Relaxed structures: LuScV2O8

In LuScV2O8, every V atom was replaced by As, Nb or Ta. Each began in the structure of LuScV2O8, and the atoms and the lattice relaxed within its symmetry.

LuScV2O8 (I-4m2), relaxed in LDA (VASP):
{"group": "I-4m2", "cell": {"a": 6.841, "c": 6.069}, "sites": [["Lu", "2c", 0, 0.5, 0.25], ["O", "8i", 0, 0.1871, 0.3172], ["O", "8i", 0, 0.306, 0.9257], ["Sc", "2a", 0, 0, 0], ["V", "2b", 0, 0, 0.5], ["V", "2d", 0, 0.5, 0.75]]}

LuScAs2O8 (I-4m2), relaxed in PBEsol (our DFT code):
{"group": "I-4m2", "cell": {"a": 6.852, "c": 6.154}, "sites": [["As", "2b", 0, 0, 0.5], ["As", "2d", 0, 0.5, 0.75], ["Lu", "2c", 0, 0.5, 0.25], ["O", "8i", 0, 0.1819, 0.3139], ["O", "8i", 0, 0.3122, 0.9305], ["Sc", "2a", 0, 0, 0]]}

LuScAs2O8 (I-4m2), relaxed in LDA (VASP):
{"group": "I-4m2", "cell": {"a": 6.791, "c": 6.14}, "sites": [["As", "2b", 0, 0, 0.5], ["As", "2d", 0, 0.5, 0.75], ["Lu", "2c", 0, 0.5, 0.25], ["O", "8i", 0, 0.1828, 0.3123], ["O", "8i", 0, 0.3109, 0.9318], ["Sc", "2a", 0, 0, 0]]}

LuScNb2O8 (I-4m2), unstable to distortion according to a learned potential, relaxed in PBEsol (our DFT code):
{"group": "I-4m2", "cell": {"a": 7.005, "c": 6.532}, "sites": [["Lu", "2c", 0, 0.5, 0.25], ["Nb", "2b", 0, 0, 0.5], ["Nb", "2d", 0, 0.5, 0.75], ["O", "8i", 0, 0.1954, 0.3134], ["O", "8i", 0, 0.2975, 0.9304], ["Sc", "2a", 0, 0, 0]]}

LuScNb2O8 (I-4m2), unstable to distortion according to a learned potential, relaxed in r2SCAN (our DFT code):
{"group": "I-4m2", "cell": {"a": 7.016, "c": 6.582}, "sites": [["Lu", "2c", 0, 0.5, 0.25], ["Nb", "2b", 0, 0, 0.5], ["Nb", "2d", 0, 0.5, 0.75], ["O", "8i", 0, 0.1952, 0.3146], ["O", "8i", 0, 0.298, 0.9298], ["Sc", "2a", 0, 0, 0]]}

LuScNb2O8 (I-4m2), unstable to distortion according to a learned potential, relaxed in LDA (VASP):
{"group": "I-4m2", "cell": {"a": 6.955, "c": 6.468}, "sites": [["Lu", "2c", 0, 0.5, 0.25], ["Nb", "2b", 0, 0, 0.5], ["Nb", "2d", 0, 0.5, 0.75], ["O", "8i", 0, 0.195, 0.3111], ["O", "8i", 0, 0.2975, 0.9322], ["Sc", "2a", 0, 0, 0]]}

LuScTa2O8 (I-4m2), unstable to distortion according to a learned potential, relaxed in PBEsol (our DFT code):
{"group": "I-4m2", "cell": {"a": 7.012, "c": 6.554}, "sites": [["Lu", "2c", 0, 0.5, 0.25], ["O", "8i", 0, 0.1969, 0.315], ["O", "8i", 0, 0.2964, 0.9294], ["Sc", "2a", 0, 0, 0], ["Ta", "2b", 0, 0, 0.5], ["Ta", "2d", 0, 0.5, 0.75]]}

LuScTa2O8 (I-4m2), unstable to distortion according to a learned potential, relaxed in r2SCAN (our DFT code):
{"group": "I-4m2", "cell": {"a": 7.021, "c": 6.596}, "sites": [["Lu", "2c", 0, 0.5, 0.25], ["O", "8i", 0, 0.1966, 0.3164], ["O", "8i", 0, 0.297, 0.9285], ["Sc", "2a", 0, 0, 0], ["Ta", "2b", 0, 0, 0.5], ["Ta", "2d", 0, 0.5, 0.75]]}

LuScTa2O8 (I-4m2), unstable to distortion according to a learned potential, relaxed in LDA (VASP):
{"group": "I-4m2", "cell": {"a": 6.969, "c": 6.494}, "sites": [["Lu", "2c", 0, 0.5, 0.25], ["O", "8i", 0, 0.1967, 0.3123], ["O", "8i", 0, 0.2961, 0.9314], ["Sc", "2a", 0, 0, 0], ["Ta", "2b", 0, 0, 0.5], ["Ta", "2d", 0, 0.5, 0.75]]}

LuScNb2O8 (I-4m2), held on the lattice of LuScV2O8, relaxed in HSE06 (our DFT code):
{"group": "I-4m2", "cell": {"a": 6.916, "c": 6.142}, "sites": [["Lu", "2c", 0, 0.5, 0.25], ["Nb", "2b", 0, 0, 0.5], ["Nb", "2d", 0, 0.5, 0.75], ["O", "8i", 0, 0.1956, 0.3084], ["O", "8i", 0, 0.2957, 0.9323], ["Sc", "2a", 0, 0, 0]]}

LuScNb2O8 (I-4m2), held on the lattice of LuScV2O8, relaxed in PBEsol (our DFT code):
{"group": "I-4m2", "cell": {"a": 6.898, "c": 6.115}, "sites": [["Lu", "2c", 0, 0.5, 0.25], ["Nb", "2b", 0, 0, 0.5], ["Nb", "2d", 0, 0.5, 0.75], ["O", "8i", 0, 0.1969, 0.3066], ["O", "8i", 0, 0.2945, 0.9341], ["Sc", "2a", 0, 0, 0]]}

LuScNb2O8 (I-4m2), held on the lattice of LuScV2O8, relaxed in r2SCAN (our DFT code):
{"group": "I-4m2", "cell": {"a": 6.908, "c": 6.156}, "sites": [["Lu", "2c", 0, 0.5, 0.25], ["Nb", "2b", 0, 0, 0.5], ["Nb", "2d", 0, 0.5, 0.75], ["O", "8i", 0, 0.1967, 0.3078], ["O", "8i", 0, 0.2951, 0.9335], ["Sc", "2a", 0, 0, 0]]}

LuScNb2O8 (I-4m2), held on the lattice of LuScV2O8, relaxed in LDA (VASP):
{"group": "I-4m2", "cell": {"a": 6.841, "c": 6.069}, "sites": [["Lu", "2c", 0, 0.5, 0.25], ["Nb", "2b", 0, 0, 0.5], ["Nb", "2d", 0, 0.5, 0.75], ["O", "8i", 0, 0.1969, 0.3051], ["O", "8i", 0, 0.2941, 0.9351], ["Sc", "2a", 0, 0, 0]]}
